Relaxed structures: Cs2Rb2KCuSb2

In Cs2Rb2KCuSb2, every Sb atom was replaced by P, As or Bi. Each began in the structure of Cs2Rb2KCuSb2, and the atoms and the lattice relaxed within its symmetry.

Cs2Rb2KCuP2 (R-3m), unstable to distortion according to a learned potential, relaxed in PBEsol (VASP):
{"group": "R-3m", "cell": {"a": 5.888, "c": 26.115}, "sites": [["Cs", "6c", 0, 0, 0.138], ["Cu", "3b", 0, 0, 0.5], ["K", "3a", 0, 0, 0], ["P", "6c", 0, 0, 0.4146], ["Rb", "6c", 0, 0, 0.285]]}

Cs2Rb2KCuP2 (R-3m), unstable to distortion according to a learned potential, relaxed in r2SCAN (VASP):
{"group": "R-3m", "cell": {"a": 5.982, "c": 26.323}, "sites": [["Cs", "6c", 0, 0, 0.1386], ["Cu", "3b", 0, 0, 0.5], ["K", "3a", 0, 0, 0], ["P", "6c", 0, 0, 0.4149], ["Rb", "6c", 0, 0, 0.2853]]}

Cs2Rb2KCuAs2 (R-3m), relaxed in PBEsol (VASP):
{"group": "R-3m", "cell": {"a": 5.984, "c": 26.853}, "sites": [["As", "6c", 0, 0, 0.4133], ["Cs", "6c", 0, 0, 0.1386], ["Cu", "3b", 0, 0, 0.5], ["K", "3a", 0, 0, 0], ["Rb", "6c", 0, 0, 0.2848]]}

Cs2Rb2KCuAs2 (R-3m), relaxed in r2SCAN (VASP):
{"group": "R-3m", "cell": {"a": 6.07, "c": 27.05}, "sites": [["As", "6c", 0, 0, 0.4136], ["Cs", "6c", 0, 0, 0.1392], ["Cu", "3b", 0, 0, 0.5], ["K", "3a", 0, 0, 0], ["Rb", "6c", 0, 0, 0.2851]]}

Cs2Rb2KCuBi2 (R-3m), relaxed in PBEsol (VASP):
{"group": "R-3m", "cell": {"a": 6.293, "c": 29.019}, "sites": [["Bi", "6c", 0, 0, 0.4115], ["Cs", "6c", 0, 0, 0.1406], ["Cu", "3b", 0, 0, 0.5], ["K", "3a", 0, 0, 0], ["Rb", "6c", 0, 0, 0.2846]]}

Cs2Rb2KCuBi2 (R-3m), relaxed in r2SCAN (VASP):
{"group": "R-3m", "cell": {"a": 6.386, "c": 29.294}, "sites": [["Bi", "6c", 0, 0, 0.4118], ["Cs", "6c", 0, 0, 0.1416], ["Cu", "3b", 0, 0, 0.5], ["K", "3a", 0, 0, 0], ["Rb", "6c", 0, 0, 0.285]]}

Cs2Rb2KCuAs2 (R-3m), held on the lattice of Cs2Rb2KCuSb2, relaxed in HSE06 (VASP):
{"group": "R-3m", "cell": {"a": 6.323, "c": 28.986}, "sites": [["As", "6c", 0, 0, 0.4171], ["Cs", "6c", 0, 0, 0.1367], ["Cu", "3b", 0, 0, 0.5], ["K", "3a", 0, 0, 0], ["Rb", "6c", 0, 0, 0.2851]]}

Cs2Rb2KCuAs2 (R-3m), held on the lattice of Cs2Rb2KCuSb2, relaxed in PBEsol (VASP):
{"group": "R-3m", "cell": {"a": 6.206, "c": 28.457}, "sites": [["As", "6c", 0, 0, 0.417], ["Cs", "6c", 0, 0, 0.138], ["Cu", "3b", 0, 0, 0.5], ["K", "3a", 0, 0, 0], ["Rb", "6c", 0, 0, 0.2848]]}

Cs2Rb2KCuAs2 (R-3m), held on the lattice of Cs2Rb2KCuSb2, relaxed in r2SCAN (VASP):
{"group": "R-3m", "cell": {"a": 6.303, "c": 28.744}, "sites": [["As", "6c", 0, 0, 0.4173], ["Cs", "6c", 0, 0, 0.1388], ["Cu", "3b", 0, 0, 0.5], ["K", "3a", 0, 0, 0], ["Rb", "6c", 0, 0, 0.2854]]}
